Relaxed structures: TaNb

In TaNb, every Ta atom was replaced by Ti, Hf or W. Each began in the structure of TaNb, and the atoms and the lattice relaxed within its symmetry.

TaNb (Fd-3m), relaxed in rev-vdW-DF2 (VASP):
{"group": "Fd-3m", "origin": 2, "cell": {"a": 6.603}, "sites": [["Nb", "8b", 0.125, 0.125, 0.625], ["Ta", "8a", 0.125, 0.125, 0.125]]}

TaNb (Fd-3m), relaxed in r2SCAN+rVV10 (VASP):
{"group": "Fd-3m", "origin": 2, "cell": {"a": 6.593}, "sites": [["Nb", "8b", 0.125, 0.125, 0.625], ["Ta", "8a", 0.125, 0.125, 0.125]]}

TaNb (Fd-3m), relaxed in MS0 (VASP):
{"group": "Fd-3m", "origin": 2, "cell": {"a": 6.56}, "sites": [["Nb", "8b", 0.125, 0.125, 0.625], ["Ta", "8a", 0.125, 0.125, 0.125]]}

TiNb (Fd-3m), relaxed in rev-vdW-DF2 (VASP):
{"group": "Fd-3m", "origin": 2, "cell": {"a": 6.524}, "sites": [["Nb", "8b", 0.125, 0.125, 0.625], ["Ti", "8a", 0.125, 0.125, 0.125]]}

TiNb (Fd-3m), relaxed in r2SCAN+rVV10 (VASP):
{"group": "Fd-3m", "origin": 2, "cell": {"a": 6.529}, "sites": [["Nb", "8b", 0.125, 0.125, 0.625], ["Ti", "8a", 0.125, 0.125, 0.125]]}

TiNb (Fd-3m), relaxed in MS0 (VASP):
{"group": "Fd-3m", "origin": 2, "cell": {"a": 6.533}, "sites": [["Nb", "8b", 0.125, 0.125, 0.625], ["Ti", "8a", 0.125, 0.125, 0.125]]}

TiNb (Fd-3m), relaxed in HSE06 (our DFT code):
{"group": "Fd-3m", "origin": 2, "cell": {"a": 6.546}, "sites": [["Nb", "8b", 0.125, 0.125, 0.625], ["Ti", "8a", 0.125, 0.125, 0.125]]}

TiNb (Fd-3m), relaxed in HSE12s (our DFT code):
{"group": "Fd-3m", "origin": 2, "cell": {"a": 6.547}, "sites": [["Nb", "8b", 0.125, 0.125, 0.625], ["Ti", "8a", 0.125, 0.125, 0.125]]}

HfNb (Fd-3m), unstable to distortion according to a learned potential, relaxed in r2SCAN (our DFT code):
{"group": "Fd-3m", "origin": 2, "cell": {"a": 6.824}, "sites": [["Hf", "8a", 0.125, 0.125, 0.125], ["Nb", "8b", 0.125, 0.125, 0.625]]}

HfNb (Fd-3m), unstable to distortion according to a learned potential, relaxed in rev-vdW-DF2 (VASP):
{"group": "Fd-3m", "origin": 2, "cell": {"a": 6.795}, "sites": [["Hf", "8a", 0.125, 0.125, 0.125], ["Nb", "8b", 0.125, 0.125, 0.625]]}

HfNb (Fd-3m), unstable to distortion according to a learned potential, relaxed in r2SCAN+rVV10 (VASP):
{"group": "Fd-3m", "origin": 2, "cell": {"a": 6.798}, "sites": [["Hf", "8a", 0.125, 0.125, 0.125], ["Nb", "8b", 0.125, 0.125, 0.625]]}

HfNb (Fd-3m), unstable to distortion according to a learned potential, relaxed in MS0 (VASP):
{"group": "Fd-3m", "origin": 2, "cell": {"a": 6.763}, "sites": [["Hf", "8a", 0.125, 0.125, 0.125], ["Nb", "8b", 0.125, 0.125, 0.625]]}

HfNb (Fd-3m), unstable to distortion according to a learned potential, relaxed in HSE06 (our DFT code):
{"group": "Fd-3m", "origin": 2, "cell": {"a": 6.847}, "sites": [["Hf", "8a", 0.125, 0.125, 0.125], ["Nb", "8b", 0.125, 0.125, 0.625]]}

HfNb (Fd-3m), unstable to distortion according to a learned potential, relaxed in HSE12s (our DFT code):
{"group": "Fd-3m", "origin": 2, "cell": {"a": 6.855}, "sites": [["Hf", "8a", 0.125, 0.125, 0.125], ["Nb", "8b", 0.125, 0.125, 0.625]]}

WNb (Fd-3m), relaxed in rev-vdW-DF2 (VASP):
{"group": "Fd-3m", "origin": 2, "cell": {"a": 6.444}, "sites": [["Nb", "8b", 0.125, 0.125, 0.625], ["W", "8a", 0.125, 0.125, 0.125]]}

WNb (Fd-3m), relaxed in r2SCAN+rVV10 (VASP):
{"group": "Fd-3m", "origin": 2, "cell": {"a": 6.435}, "sites": [["Nb", "8b", 0.125, 0.125, 0.625], ["W", "8a", 0.125, 0.125, 0.125]]}

WNb (Fd-3m), relaxed in MS0 (VASP):
{"group": "Fd-3m", "origin": 2, "cell": {"a": 6.412}, "sites": [["Nb", "8b", 0.125, 0.125, 0.625], ["W", "8a", 0.125, 0.125, 0.125]]}

WNb (Fd-3m), relaxed in HSE06 (our DFT code):
{"group": "Fd-3m", "origin": 2, "cell": {"a": 6.425}, "sites": [["Nb", "8b", 0.125, 0.125, 0.625], ["W", "8a", 0.125, 0.125, 0.125]]}

WNb (Fd-3m), relaxed in HSE12s (our DFT code):
{"group": "Fd-3m", "origin": 2, "cell": {"a": 6.42}, "sites": [["Nb", "8b", 0.125, 0.125, 0.625], ["W", "8a", 0.125, 0.125, 0.125]]}

WNb (Fd-3m), held on the lattice of TaNb, relaxed in r2SCAN (our DFT code):
{"group": "Fd-3m", "origin": 2, "cell": {"a": 6.607}, "sites": [["Nb", "8b", 0.125, 0.125, 0.625], ["W", "8a", 0.125, 0.125, 0.125]]}

WNb (Fd-3m), held on the lattice of TaNb, relaxed in PBEsol (our DFT code):
{"group": "Fd-3m", "origin": 2, "cell": {"a": 6.555}, "sites": [["Nb", "8b", 0.125, 0.125, 0.625], ["W", "8a", 0.125, 0.125, 0.125]]}

WNb (Fd-3m), held on the lattice of TaNb, relaxed in rev-vdW-DF2 (VASP):
{"group": "Fd-3m", "origin": 2, "cell": {"a": 6.603}, "sites": [["Nb", "8b", 0.125, 0.125, 0.625], ["W", "8a", 0.125, 0.125, 0.125]]}

WNb (Fd-3m), held on the lattice of TaNb, relaxed in r2SCAN+rVV10 (VASP):
{"group": "Fd-3m", "origin": 2, "cell": {"a": 6.594}, "sites": [["Nb", "8b", 0.125, 0.125, 0.625], ["W", "8a", 0.125, 0.125, 0.125]]}

WNb (Fd-3m), held on the lattice of TaNb, relaxed in MS0 (VASP):
{"group": "Fd-3m", "origin": 2, "cell": {"a": 6.56}, "sites": [["Nb", "8b", 0.125, 0.125, 0.625], ["W", "8a", 0.125, 0.125, 0.125]]}

WNb (Fd-3m), held on the lattice of TaNb, relaxed in HSE06 (our DFT code):
{"group": "Fd-3m", "origin": 2, "cell": {"a": 6.609}, "sites": [["Nb", "8b", 0.125, 0.125, 0.625], ["W", "8a", 0.125, 0.125, 0.125]]}

WNb (Fd-3m), held on the lattice of TaNb, relaxed in HSE12s (our DFT code):
{"group": "Fd-3m", "origin": 2, "cell": {"a": 6.61}, "sites": [["Nb", "8b", 0.125, 0.125, 0.625], ["W", "8a", 0.125, 0.125, 0.125]]}
